Relaxed structures from a DFT study of Co on C's site in SiC (F-43m)

They can include metastable forms and reference structures, such as a clean host or a free molecule. Learned potentials proposed many of the starting structures, and made any amorphous part.

A periodic cell (C71CoSi72, charge +3, atomic moments summing to 1.8 μB), relaxed in r2SCAN:
144
Lattice="-8.7134 -6.535 6.535 -8.7134 -6.535 -6.535 8.7134 -6.535 6.535" pbc="T T T"
C -9.789 -7.614 -5.423
Si -6.454 -6.75 -4.271
C -5.438 -5.443 -3.255
C -7.643 -7.668 -3.246
Si -6.527 -8.75 -2.153
Si -10.889 -8.713 -2.182
Si -4.332 -6.566 -2.152
Si -8.717 -6.542 -2.167
C -5.445 -11.98 -1.086
C -11.983 -9.805 -1.091
C -7.628 -9.815 -1.084
C -3.268 -9.805 -1.091
C -9.803 -7.628 -1.09
C -5.45 -7.63 -1.089
C -3.267 -5.443 -1.091
Si -8.718 -13.068 0.002
Si -4.365 -13.069 0.002
Si -10.879 -10.89 -0.009
Si -6.538 -10.897 0.005
Si -2.203 -10.888 0.004
Si -8.712 -8.719 0.001
Si -4.359 -8.72 0.004
Si -6.536 -6.545 0.009
Si -2.177 -6.54 0
Si -4.349 -4.361 0.01
Si -2.188 -2.191 -0.006
C -11.968 -11.992 1.08
C -7.626 -11.983 1.088
C -3.27 -11.982 1.089
C -9.805 -9.803 1.09
C -5.448 -9.805 1.087
C -1.115 -9.784 1.075
C -7.626 -7.628 1.088
C -3.275 -7.621 1.084
C 1.084 -7.615 1.08
C -5.447 -5.447 1.086
C -1.093 -5.446 1.085
C -3.262 -3.266 1.093
C 1.087 -3.277 1.089
Co 2.001 -11.125 1.99
Si -10.878 -13.079 2.18
Si -6.538 -13.066 2.173
Si -2.203 -13.068 2.183
Si -12.963 -10.881 2.169
Si -8.713 -10.895 2.176
Si -4.366 -10.891 2.178
Si -0.16 -10.811 2.245
Si -10.881 -8.708 2.173
Si -6.537 -8.718 2.172
Si -2.207 -8.694 2.186
Si 2.182 -8.609 2.186
Si -8.712 -6.538 2.171
Si -4.363 -6.537 2.174
Si -0.008 -6.526 2.176
Si -2.178 -4.364 2.178
Si 2.179 -4.367 2.179
Si -0.003 -2.215 2.184
C -11.979 -14.165 3.264
C -7.628 -14.155 3.257
C -3.268 -14.163 3.266
C -9.804 -11.98 3.268
C -5.447 -11.983 3.263
C -1.107 -11.993 3.279
C -11.967 -9.791 3.282
C -7.623 -9.802 3.268
C -3.273 -9.803 3.267
C 1.119 -9.778 3.283
C -9.8 -7.621 3.271
C -5.45 -7.628 3.264
C -1.095 -7.622 3.262
C 3.282 -7.604 3.282
C -3.269 -5.452 3.26
C 1.086 -5.449 3.266
C -1.096 -3.277 3.269
C 3.269 -3.276 3.267
Si -6.528 -15.226 4.324
Si -4.359 -13.066 4.349
Si -6.536 -10.899 4.349
Si -8.72 -8.728 4.341
Si -6.532 -6.535 4.33
Si -4.34 -4.349 4.331
Si -10.887 -15.254 4.359
Si -8.711 -13.069 4.352
Si -10.88 -10.896 4.362
Si -2.203 -10.884 4.372
Si -4.364 -8.715 4.355
Si -0.032 -8.689 4.373
Si 4.361 -8.705 4.364
Si -2.183 -6.532 4.357
Si 2.174 -6.523 4.366
Si -0.001 -4.364 4.358
Si 4.355 -4.361 4.361
Si 2.168 -10.875 4.463
C -7.64 -16.318 5.413
C -9.802 -14.159 5.443
C -5.45 -14.157 5.438
C -7.626 -11.98 5.441
C -3.271 -11.987 5.446
C -5.448 -9.812 5.439
C -1.092 -9.807 5.443
C -3.271 -7.627 5.442
C 1.089 -7.628 5.442
C -5.436 -5.459 5.425
C -1.092 -5.449 5.443
C -9.79 -18.495 5.456
C 1.08 -11.99 5.456
C -9.799 -9.798 5.45
C 3.282 -9.791 5.463
C -7.603 -7.616 5.457
C 5.452 -7.62 5.451
Si -6.467 -17.341 6.363
Si -8.834 -6.658 6.413
Si -8.716 -15.235 6.529
Si -4.341 -15.222 6.503
Si -6.535 -13.059 6.524
Si -2.177 -13.071 6.531
Si -8.713 -10.901 6.532
Si -4.359 -10.898 6.532
Si -0.01 -10.891 6.546
Si -6.532 -8.751 6.531
Si -2.181 -8.712 6.536
Si 2.172 -8.705 6.547
Si -4.345 -6.542 6.53
C -5.432 -16.314 7.648
C -3.271 -14.163 7.626
C -5.445 -11.983 7.623
C -1.093 -11.986 7.625
C -3.263 -9.813 7.618
C 1.087 -9.804 7.622
C -5.428 -7.663 7.604
C -1.091 -7.628 7.621
C 3.268 -7.624 7.624
Si -4.351 -13.059 8.711
Si -2.175 -10.894 8.709
Si 2.178 -10.891 8.705
Si -4.334 -8.746 8.721
Si 0 -8.712 8.708
Si 4.354 -8.712 8.71
C -3.262 -11.977 9.805
C 1.088 -11.982 9.797
C -1.092 -9.802 9.796
C 3.267 -9.804 9.796
Si -2.189 -13.077 10.879
Si 0.001 -10.886 10.861

A periodic cell (C71CoSi72, atomic moments summing to 0.5 μB), relaxed in r2SCAN:
144
Lattice="-8.7134 -6.535 6.535 -8.7134 -6.535 -6.535 8.7134 -6.535 6.535" pbc="T T T"
Si -6.476 -6.601 -4.299
C -7.628 -7.647 -3.264
C -5.378 -5.44 -3.202
Si -10.886 -8.711 -2.182
Si -6.529 -8.727 -2.171
Si -8.706 -6.533 -2.189
Si -4.338 -6.544 -2.161
C -5.443 -11.978 -1.084
C -11.977 -9.802 -1.097
C -7.623 -9.808 -1.085
C -3.268 -9.806 -1.091
C -9.796 -7.621 -1.094
C -5.442 -7.631 -1.086
C -3.252 -5.451 -1.078
Si -13.08 -13.067 0.003
Si -8.714 -13.065 0.005
Si -4.356 -13.069 0.001
Si -10.889 -10.889 -0.007
Si -6.533 -10.892 0.004
Si -2.184 -10.894 -0.004
Si -8.712 -8.713 -0.002
Si -4.354 -8.718 0.002
Si -6.532 -6.544 0.002
Si -2.168 -6.54 0.005
Si -4.348 -4.363 0.005
Si -2.183 -2.188 -0.005
C -5.443 -14.155 1.092
C -11.971 -11.989 1.081
C -7.623 -11.98 1.09
C -3.266 -11.982 1.089
C -9.802 -9.803 1.086
C -5.442 -9.805 1.09
C -1.107 -9.801 1.083
C -7.623 -7.628 1.089
C -3.266 -7.624 1.089
C 1.084 -7.617 1.082
C -5.447 -5.449 1.087
C -1.085 -5.446 1.091
C -3.269 -3.273 1.091
C 1.089 -3.271 1.086
C -1.103 -1.109 1.096
Co 2.025 -11.05 2.022
Si -10.888 -13.079 2.18
Si -6.533 -13.067 2.178
Si -2.184 -13.075 2.176
Si -13.002 -10.888 2.182
Si -8.714 -10.896 2.175
Si -4.354 -10.891 2.179
Si -0.061 -10.839 2.234
Si -10.883 -8.707 2.175
Si -6.535 -8.719 2.176
Si -2.186 -8.708 2.185
Si 2.185 -8.648 2.183
Si -8.71 -6.536 2.175
Si -4.357 -6.537 2.176
Si -0.003 -6.532 2.181
Si -2.177 -4.359 2.177
Si 2.178 -4.36 2.177
Si 0 -2.189 2.178
C -11.975 -14.167 3.27
C -7.623 -14.157 3.263
C -3.268 -14.162 3.266
C -9.802 -11.986 3.267
C -5.442 -11.981 3.265
C -1.108 -11.989 3.272
C -11.959 -9.791 3.281
C -7.624 -9.812 3.259
C -3.268 -9.801 3.27
C 1.099 -9.738 3.333
C -9.798 -7.622 3.265
C -5.445 -7.629 3.262
C -1.092 -7.62 3.271
C 3.282 -7.606 3.281
C -3.267 -5.447 3.263
C 1.09 -5.447 3.268
C -1.089 -3.272 3.267
C 3.268 -3.274 3.268
Si -6.529 -15.243 4.345
Si -8.716 -8.726 4.345
Si -6.536 -6.542 4.345
Si -4.352 -4.353 4.345
Si -10.886 -15.254 4.359
Si -8.711 -13.074 4.357
Si -4.353 -13.069 4.354
Si -10.884 -10.899 4.363
Si -6.535 -10.895 4.352
Si -2.186 -10.886 4.363
Si 2.185 -10.889 4.422
Si -4.359 -8.712 4.358
Si -0.003 -8.696 4.374
Si 4.363 -8.71 4.36
Si -2.183 -6.533 4.358
Si 2.179 -6.527 4.365
Si 0.001 -4.358 4.358
Si 4.358 -4.359 4.357
C -7.628 -16.336 5.424
C -9.795 -14.167 5.449
C -5.443 -14.158 5.44
C -7.622 -11.982 5.441
C -3.267 -11.981 5.448
C -9.798 -9.807 5.447
C -5.446 -9.808 5.441
C -1.091 -9.799 5.449
C -7.616 -7.647 5.424
C -3.272 -7.622 5.448
C 5.448 -7.621 5.448
C -5.444 -5.455 5.424
C -1.089 -5.446 5.445
C 1.084 -11.988 5.455
C 3.282 -9.79 5.464
C 1.09 -7.611 5.458
Si -6.48 -17.375 6.472
Si -8.707 -15.262 6.539
Si -4.338 -15.233 6.527
Si -6.533 -13.068 6.528
Si -2.169 -13.065 6.532
Si -8.71 -10.896 6.533
Si -4.357 -10.893 6.535
Si -0.003 -10.889 6.538
Si -6.535 -8.724 6.53
Si -2.182 -8.712 6.537
Si 2.179 -8.704 6.541
Si -8.767 -6.592 6.473
C -5.38 -16.274 7.63
C -3.254 -14.148 7.62
C -5.447 -11.983 7.622
C -1.085 -11.979 7.625
C -3.266 -9.806 7.624
C 1.091 -9.801 7.622
C -5.442 -7.647 7.617
C -1.088 -7.626 7.623
Si -4.349 -13.065 8.709
Si -2.176 -10.893 8.712
Si 2.178 -10.893 8.709
Si -4.351 -8.726 8.719
Si 0.001 -8.714 8.711
Si 4.358 -8.714 8.71
C -3.269 -11.979 9.797
C 1.09 -11.983 9.799
C -1.088 -9.804 9.799
C 3.268 -9.803 9.796
Si -2.184 -13.072 10.883
Si -0.002 -10.894 10.882
C -1.106 -11.974 11.961

A periodic cell (C71CoSi72, charge +2, atomic moments summing to 1 μB), relaxed in r2SCAN:
144
Lattice="-8.7134 -6.535 6.535 -8.7134 -6.535 -6.535 8.7134 -6.535 6.535" pbc="T T T"
C -9.784 -7.608 -5.423
Si -6.451 -6.747 -4.25
C -5.434 -5.456 -3.258
C -7.644 -7.683 -3.233
Si -10.89 -8.713 -2.18
Si -4.342 -6.558 -2.161
Si -8.716 -6.54 -2.173
Si -6.528 -8.753 -2.149
C -5.445 -11.983 -1.086
C -11.983 -9.803 -1.09
C -7.629 -9.819 -1.079
C -3.27 -9.804 -1.092
C -9.803 -7.626 -1.091
C -5.449 -7.63 -1.087
C -3.267 -5.445 -1.091
Si -4.362 -13.07 0.002
Si -10.885 -10.89 -0.005
Si -6.538 -10.899 0.006
Si -2.201 -10.884 0.003
Si -8.715 -8.719 0.001
Si -4.36 -8.718 0.004
Si -6.537 -6.541 0.003
Si -2.178 -6.537 -0.001
Si -4.351 -4.359 0.006
Si 0 -4.364 -0.001
Si -2.18 -2.183 -0.002
C -11.973 -11.987 1.085
C -7.627 -11.983 1.089
C -3.27 -11.982 1.089
C -9.806 -9.802 1.092
C -5.448 -9.805 1.089
C -1.125 -9.78 1.074
C -7.626 -7.627 1.087
C -3.276 -7.618 1.085
C 1.088 -7.623 1.082
C -5.449 -5.445 1.085
C -1.09 -5.448 1.086
C -3.26 -3.265 1.091
C 1.087 -3.275 1.09
Co 1.94 -11.184 1.917
Si -10.883 -13.076 2.18
Si -6.537 -13.066 2.172
Si -2.199 -13.067 2.186
Si -12.999 -10.884 2.176
Si -8.714 -10.893 2.177
Si -4.365 -10.891 2.179
Si -0.15 -10.815 2.236
Si -10.886 -8.708 2.176
Si -6.538 -8.716 2.174
Si -2.206 -8.694 2.185
Si 2.185 -8.642 2.185
Si -8.712 -6.537 2.172
Si -4.364 -6.534 2.174
Si -0.004 -6.532 2.176
Si -2.178 -4.364 2.177
Si 2.178 -4.366 2.181
Si -0.004 -2.211 2.188
C -11.979 -14.164 3.266
C -7.628 -14.15 3.254
C -3.27 -14.163 3.266
C -9.805 -11.978 3.269
C -5.447 -11.982 3.264
C -1.115 -11.99 3.281
C -11.974 -9.792 3.279
C -7.625 -9.799 3.271
C -3.275 -9.801 3.268
C 1.11 -9.786 3.276
C -9.799 -7.62 3.273
C -5.45 -7.628 3.263
C -1.093 -7.624 3.264
C 3.28 -7.609 3.28
C -3.268 -5.451 3.26
C 1.086 -5.45 3.266
C -1.097 -3.278 3.27
C 3.27 -3.279 3.269
Si -6.53 -15.223 4.323
Si -6.53 -6.534 4.336
Si -4.34 -4.35 4.334
Si -10.888 -15.252 4.359
Si -8.714 -13.068 4.352
Si -4.359 -13.067 4.351
Si -10.885 -10.892 4.361
Si -6.537 -10.897 4.351
Si -2.201 -10.885 4.371
Si 2.175 -10.881 4.423
Si -8.717 -8.719 4.351
Si -4.364 -8.713 4.357
Si -0.019 -8.703 4.363
Si 4.361 -8.706 4.364
Si -2.182 -6.534 4.357
Si 2.174 -6.528 4.364
Si -0.003 -4.366 4.359
Si 4.357 -4.363 4.361
C -7.643 -16.307 5.395
C -9.802 -14.158 5.444
C -5.449 -14.156 5.439
C -7.627 -11.98 5.442
C -3.273 -11.985 5.448
C 1.084 -11.985 5.447
C -5.449 -9.811 5.44
C -1.092 -9.806 5.443
C -3.272 -7.625 5.444
C 1.087 -7.63 5.442
C -5.433 -5.455 5.42
C -1.093 -5.45 5.445
C -9.785 -18.494 5.462
C -9.798 -9.796 5.45
C 3.279 -9.795 5.455
C -7.604 -7.609 5.464
C 5.455 -7.62 5.452
Si -6.472 -17.326 6.362
Si -8.717 -15.241 6.53
Si -4.349 -15.23 6.515
Si -6.536 -13.063 6.527
Si -2.177 -13.071 6.532
Si -4.36 -10.898 6.534
Si -0.006 -10.892 6.54
Si -6.53 -8.743 6.535
Si -2.18 -8.712 6.535
Si 2.174 -8.709 6.541
Si -8.788 -6.61 6.461
Si -4.351 -6.538 6.534
Si -0.004 -6.535 6.536
C -5.431 -16.318 7.633
C -3.269 -14.16 7.625
C -5.447 -11.983 7.624
C -1.09 -11.986 7.623
C -3.262 -9.815 7.618
C 1.087 -9.804 7.621
C -5.425 -7.669 7.61
C -1.092 -7.626 7.622
C 3.268 -7.625 7.623
Si -4.351 -13.063 8.712
Si -2.175 -10.896 8.708
Si 2.178 -10.891 8.706
Si -4.333 -8.745 8.721
Si -0.001 -8.711 8.706
Si 4.356 -8.713 8.709
C -3.259 -11.98 9.807
C 1.088 -11.982 9.799
C -1.095 -9.801 9.794
C 3.269 -9.802 9.795
Si -2.181 -13.075 10.888
Si -0.002 -10.882 10.863

A periodic cell (C71CoSi72, charge +1), relaxed in r2SCAN:
144
Lattice="-8.7134 -6.535 6.535 -8.7134 -6.535 -6.535 8.7134 -6.535 6.535" pbc="T T T"
Si -6.465 -6.607 -4.191
C -7.63 -7.657 -3.217
C -5.417 -5.441 -3.217
Si -10.889 -8.716 -2.181
Si -8.71 -6.549 -2.158
Si -6.527 -8.741 -2.149
Si -4.334 -6.547 -2.149
C -11.979 -9.803 -1.091
C -7.625 -9.816 -1.077
C -3.272 -9.8 -1.092
C -9.806 -7.628 -1.085
C -5.443 -7.631 -1.078
C -3.261 -5.446 -1.076
Si -10.888 -10.893 -0.003
Si -6.535 -10.9 0.005
Si -2.198 -10.895 -0.012
Si -8.715 -8.719 0.004
Si -4.354 -8.719 0.005
Si -6.536 -6.54 0.006
Si -2.174 -6.535 0.004
Si -4.363 -4.365 0.006
Si -0.007 -4.362 0
Si -2.209 -2.205 -0.009
Co -15.604 -12.719 0.355
C -5.446 -14.159 1.09
C -11.982 -11.978 1.091
C -7.625 -11.985 1.086
C -3.268 -11.984 1.088
C -9.805 -9.806 1.088
C -5.445 -9.807 1.09
C -1.059 -9.833 1.062
C -7.627 -7.627 1.09
C -3.254 -7.636 1.09
C 1.09 -7.62 1.087
C -5.449 -5.454 1.095
C -1.089 -5.449 1.094
C -3.278 -3.281 1.093
C 1.085 -3.274 1.094
C -1.138 -1.122 1.095
Si -10.89 -13.072 2.177
Si -6.536 -13.066 2.173
Si -2.196 -13.084 2.175
Si -13.073 -10.894 2.177
Si -8.717 -10.896 2.175
Si -4.358 -10.895 2.176
Si 0.013 -10.905 2.165
Si -10.895 -8.719 2.174
Si -6.538 -8.72 2.174
Si -2.163 -8.727 2.175
Si 2.189 -8.693 2.174
Si -4.35 -6.542 2.176
Si 0.004 -6.533 2.179
Si -2.178 -4.359 2.181
Si 2.179 -4.363 2.181
Si 0.001 -2.18 2.178
C -1.057 -12.009 3.237
C 1.117 -9.834 3.235
C -11.98 -14.162 3.267
C -3.271 -14.162 3.27
C -7.626 -14.147 3.257
C -9.807 -11.982 3.265
C -5.446 -11.98 3.265
C -11.986 -9.806 3.266
C -7.627 -9.804 3.266
C -3.254 -9.812 3.259
C -9.807 -7.627 3.264
C -5.439 -7.635 3.26
C -1.078 -7.638 3.26
C 3.268 -7.62 3.27
C -3.266 -5.454 3.27
C 1.091 -5.45 3.27
C -1.086 -3.269 3.268
C 3.268 -3.271 3.268
Si -6.528 -15.219 4.332
Si -2.163 -10.897 4.343
Si 0.008 -8.727 4.345
Si -6.538 -6.537 4.313
Si -10.889 -15.251 4.355
Si -8.717 -13.066 4.353
Si -4.355 -13.066 4.351
Si -10.895 -10.897 4.355
Si -6.539 -10.896 4.351
Si 2.189 -10.896 4.377
Si -8.725 -8.721 4.35
Si -4.35 -8.721 4.35
Si 4.351 -8.719 4.354
Si -2.17 -6.543 4.352
Si 2.18 -6.536 4.36
Si -4.351 -4.351 4.351
Si 0.001 -4.361 4.359
Si 4.356 -4.361 4.355
C -7.63 -16.288 5.416
C -9.807 -14.155 5.444
C -5.443 -14.149 5.441
C -7.628 -11.979 5.444
C -3.254 -11.982 5.433
C 1.09 -11.984 5.45
C -9.807 -9.806 5.444
C -5.44 -9.81 5.436
C -1.079 -9.812 5.434
C -7.614 -7.638 5.433
C -3.259 -7.634 5.438
C 1.093 -7.637 5.437
C 5.436 -7.63 5.441
C -5.436 -5.461 5.432
C -1.089 -5.453 5.444
C 3.269 -5.448 5.447
C 3.267 -9.802 5.453
Si -6.466 -17.264 6.465
Si -8.71 -15.229 6.522
Si -4.334 -15.221 6.524
Si -6.537 -13.064 6.53
Si -2.174 -13.067 6.534
Si -4.351 -10.896 6.528
Si 0.004 -10.893 6.538
Si -6.539 -8.758 6.536
Si -2.17 -8.721 6.529
Si 2.179 -8.714 6.54
Si 8.547 -6.606 6.464
Si -4.316 -6.536 6.535
Si 0.002 -6.542 6.531
Si 4.353 -6.539 6.534
C -5.417 -16.289 7.63
C -3.259 -14.149 7.623
C -5.446 -11.98 7.616
C -1.089 -11.979 7.622
C -3.266 -9.803 7.617
C 1.089 -9.803 7.625
C -5.435 -7.638 7.611
C -1.091 -7.628 7.62
Si -4.361 -13.067 8.706
Si -0.006 -13.072 8.71
Si -2.177 -10.891 8.712
Si 2.176 -10.891 8.713
Si -4.351 -8.722 8.72
Si 0 -8.712 8.712
Si 4.354 -8.716 8.712
C -3.278 -11.98 9.79
C 1.082 -11.98 9.802
C -1.087 -9.805 9.803
C 3.266 -9.803 9.802
Si -2.208 -13.081 10.867
Si 0 -10.893 10.894
C -1.141 -11.976 11.95

A periodic cell (C35CoSi36, charge +3, net moment 2 μB), relaxed in HSE06:
72
Lattice="0 -4.3567 8.7134 8.7134 0 4.3567 -4.3567 8.7134 0" pbc="T T T"
C -1.136 3.282 1.061
Co 1.963 1.912 1.968
Si -0.206 2.271 2.249
Si -2.221 4.367 2.178
Si 0.01 6.498 2.174
Si 2.269 -0.255 2.27
C 1.055 -1.144 3.282
C -1.13 1.072 3.27
C 3.259 1.077 3.256
C 1.097 3.276 3.258
C -1.103 5.432 3.256
C 3.271 5.454 3.268
C 1.081 7.613 3.253
Si 6.508 2.17 4.349
Si 4.349 4.349 4.35
Si 2.163 6.522 4.342
Si -0.017 -0.008 4.352
Si 4.364 -0.032 4.361
Si 2.158 2.187 4.444
Si -0.034 4.361 4.359
Si -2.187 6.494 4.375
C 3.253 -1.1 5.43
C 1.062 1.081 5.438
C 5.426 1.083 5.429
C -1.103 3.253 5.435
C 3.267 3.268 5.445
C -3.285 5.423 5.441
C 1.094 5.434 5.421
C 5.425 5.44 5.432
C 3.267 7.633 5.453
Si -0.015 -2.185 6.497
Si 2.174 0.01 6.505
Si 6.501 -0.003 6.524
Si -0.02 2.173 6.535
Si 4.348 2.173 6.531
Si -2.188 4.348 6.51
Si 2.167 4.35 6.531
Si 0.011 6.532 6.501
Si 4.336 6.501 6.526
C 1.057 -1.079 7.577
C 5.431 -1.1 7.61
C -1.104 1.075 7.609
C 3.251 1.083 7.607
C -3.258 3.269 7.628
C 1.074 3.262 7.61
C 5.43 3.258 7.617
C -1.082 5.426 7.59
C 3.251 5.434 7.609
Si 2.245 -2.091 8.511
Si 6.534 -2.185 8.688
Si -0.015 -0.001 8.696
Si 4.352 0.009 8.677
Si -2.189 2.139 8.7
Si 2.168 2.179 8.691
Si 6.496 2.179 8.724
Si 0.002 4.346 8.701
Si 4.339 4.347 8.699
C 5.456 -3.285 9.784
C 3.262 -1.087 9.81
C 7.607 -1.098 9.783
C 1.079 1.08 9.777
C 5.421 1.075 9.807
C -1.075 3.213 9.769
C 3.259 3.255 9.79
Si 4.447 -2.177 10.867
Si 6.531 -0.008 10.878
Si 2.177 0.084 10.88
Si 4.341 2.168 10.87
Si 2.171 4.33 10.869
C 7.623 -3.26 11.979
C 5.444 -1.092 11.976
Si 4.24 4.241 12.95

A periodic cell (C35CoSi36, charge +2, net moment 1 μB), relaxed in HSE06:
72
Lattice="0 -4.3567 8.7134 8.7134 0 4.3567 -4.3567 8.7134 0" pbc="T T T"
C -1.139 3.278 1.06
Co 1.936 1.877 1.927
Si -0.163 2.249 2.222
Si -2.215 4.358 2.175
Si 0.013 6.492 2.174
Si 2.261 -0.231 2.27
C 1.056 -1.156 3.288
C -1.129 1.073 3.266
C 3.268 1.064 3.261
C 1.094 3.275 3.26
C -1.099 5.425 3.257
C 3.27 5.45 3.267
C 1.087 7.609 3.256
Si -0.015 -0.01 4.344
Si -0.019 4.346 4.349
Si 4.348 4.346 4.349
Si 2.168 6.521 4.346
Si 4.356 -0.031 4.353
Si 2.163 2.179 4.407
Si 6.504 2.17 4.351
Si -2.186 6.489 4.371
C 3.255 -1.107 5.43
C 1.067 1.082 5.428
C 5.426 1.075 5.431
C -1.1 3.25 5.433
C 3.266 3.26 5.439
C -3.283 5.417 5.444
C 1.096 5.431 5.423
C 5.426 5.437 5.434
C 3.271 7.632 5.457
Si -0.014 -2.184 6.497
Si 2.172 0.005 6.499
Si 6.502 -0.006 6.529
Si -0.016 2.168 6.53
Si 4.346 2.167 6.528
Si -2.183 4.342 6.514
Si 2.168 4.342 6.527
Si 0.008 6.526 6.505
Si 4.338 6.498 6.532
C 1.058 -1.079 7.567
C 5.43 -1.106 7.613
C -1.1 1.07 7.608
C 3.251 1.077 7.608
C -3.257 3.269 7.635
C 1.075 3.256 7.612
C 5.43 3.253 7.616
C -1.084 5.425 7.589
C 3.25 5.426 7.613
Si 2.224 -2.101 8.541
Si 6.529 -2.191 8.693
Si -0.011 -0.011 8.697
Si 4.346 -0.002 8.687
Si -2.183 2.138 8.703
Si 2.17 2.171 8.696
Si 6.502 2.173 8.72
Si -0.006 4.342 8.703
Si 4.341 4.339 8.703
C 5.451 -3.288 9.788
C 3.271 -1.088 9.799
C 7.605 -1.099 9.781
C 1.087 1.068 9.781
C 5.422 1.076 9.806
C -1.072 3.204 9.776
C 3.258 3.252 9.797
Si 4.417 -2.186 10.872
Si 2.18 0.048 10.883
Si 6.527 -0.011 10.878
Si 4.346 2.166 10.877
Si 2.172 4.334 10.877
C 7.628 -3.26 11.985
C 5.437 -1.097 11.973
Si 4.266 4.263 12.979

A periodic cell (C35CoSi36, charge +1), relaxed in HSE06:
72
Lattice="0 -4.3567 8.7134 8.7134 0 4.3567 -4.3567 8.7134 0" pbc="T T T"
C -1.143 3.274 1.072
Co 1.867 1.858 1.867
Si 2.228 -0.159 2.226
Si -0.151 2.222 2.225
Si -2.211 4.357 2.177
Si 0.008 6.496 2.173
C 1.068 -1.149 3.279
C -1.149 1.07 3.277
C 3.275 1.084 3.269
C 1.096 3.271 3.268
C -1.097 5.424 3.261
C 3.27 5.446 3.268
C 1.087 7.608 3.258
Si -0.012 -0.01 4.336
Si 4.347 -0.02 4.342
Si -0.01 4.34 4.346
Si 4.348 4.343 4.349
Si 2.178 6.526 4.344
Si 2.167 2.165 4.386
Si 6.506 2.173 4.351
Si -2.184 6.499 4.363
C 3.26 -1.104 5.427
C 1.07 1.077 5.426
C 5.426 1.074 5.431
C -1.1 3.246 5.434
C 3.263 3.258 5.44
C -3.281 5.42 5.441
C 1.101 5.437 5.42
C 5.426 5.436 5.437
C 3.277 7.639 5.456
Si -0.01 -2.182 6.502
Si 2.173 -0.001 6.501
Si 6.502 -0.006 6.532
Si -0.013 2.162 6.527
Si 4.346 2.168 6.527
Si -2.178 4.342 6.512
Si 2.168 4.342 6.525
Si 0.009 6.525 6.5
Si 4.344 6.507 6.534
C 1.071 -1.086 7.567
C 5.429 -1.107 7.611
C -1.099 1.065 7.61
C 3.255 1.076 7.609
C -3.256 3.274 7.641
C 1.076 3.254 7.611
C 5.427 3.256 7.619
C -1.072 5.422 7.571
C 3.249 5.428 7.612
Si 2.227 -2.139 8.561
Si 6.524 -2.192 8.695
Si -0.007 -0.025 8.702
Si 4.342 -0.011 8.697
Si -2.178 2.141 8.708
Si 2.168 2.167 8.697
Si 6.499 2.171 8.722
Si -0.011 4.34 8.706
Si 4.34 4.343 8.703
C 5.448 -3.291 9.791
C 3.275 -1.091 9.803
C 7.606 -1.102 9.78
C 1.084 1.067 9.782
C 5.42 1.081 9.812
C -1.075 3.206 9.784
C 3.259 3.253 9.797
Si 4.392 -2.198 10.875
Si 2.174 0.029 10.878
Si 6.526 -0.014 10.88
Si 4.344 2.17 10.888
Si 2.175 4.334 10.884
C 7.633 -3.262 11.99
C 5.436 -1.099 11.97
Si 4.315 4.313 13.027

A periodic cell (C35CoSi36, net moment 1 μB), relaxed in HSE06:
72
Lattice="0 -4.3567 8.7134 8.7134 0 4.3567 -4.3567 8.7134 0" pbc="T T T"
C -1.114 3.25 1.075
Co 2.007 1.997 2.007
Si 2.219 -0.071 2.219
Si -0.06 2.203 2.21
Si -2.197 4.344 2.17
Si -0.014 6.51 2.169
C 1.072 -1.125 3.258
C -1.114 1.071 3.255
C 3.319 1.082 3.318
C 1.092 3.312 3.313
C -1.104 5.426 3.258
C 3.27 5.447 3.268
C 1.077 7.601 3.254
Si -0.006 -0.008 4.331
Si 6.521 2.16 4.348
Si 4.349 4.345 4.347
Si 2.161 6.512 4.348
Si 4.36 -0.021 4.358
Si 2.173 2.169 4.409
Si -0.016 4.35 4.359
Si -2.191 6.508 4.35
C 3.256 -1.109 5.433
C 1.07 1.07 5.44
C 5.444 1.069 5.444
C -1.103 3.248 5.435
C -3.284 5.424 5.436
C 1.076 5.435 5.439
C 5.434 5.432 5.435
C 3.241 7.591 5.443
C 3.27 3.266 5.452
Si -0.02 -2.194 6.51
Si 2.169 -0.018 6.517
Si 6.523 -0.019 6.528
Si -0.017 2.164 6.529
Si 4.353 2.163 6.528
Si -2.193 4.336 6.519
Si 2.164 4.35 6.529
Si -0.009 6.521 6.519
Si 4.342 6.513 6.523
C 1.069 -1.109 7.594
C 5.431 -1.107 7.609
C -1.094 1.067 7.616
C 3.255 1.074 7.606
C -3.272 3.237 7.601
C 1.07 3.258 7.613
C 5.436 3.252 7.616
C -1.108 5.427 7.591
C 3.255 5.43 7.615
Si 2.208 -2.152 8.65
Si 6.525 -2.191 8.694
Si -0.005 -0.029 8.707
Si 4.357 -0.003 8.696
Si -2.19 2.153 8.699
Si 2.165 2.167 8.692
Si 6.521 2.166 8.708
Si -0.033 4.347 8.701
Si 4.343 4.34 8.701
C 5.431 -3.291 9.772
C 7.612 -1.099 9.78
C 3.313 -1.046 9.8
C 1.075 1.078 9.783
C 5.44 1.08 9.789
C -1.102 3.232 9.785
C 3.255 3.246 9.787
Si 4.408 -2.191 10.881
Si 2.174 0.047 10.883
Si 6.531 -0.008 10.877
Si 4.349 2.158 10.873
Si 2.155 4.33 10.864
C 7.581 -3.276 11.938
C 5.449 -1.093 11.977
Si 4.275 4.293 12.995
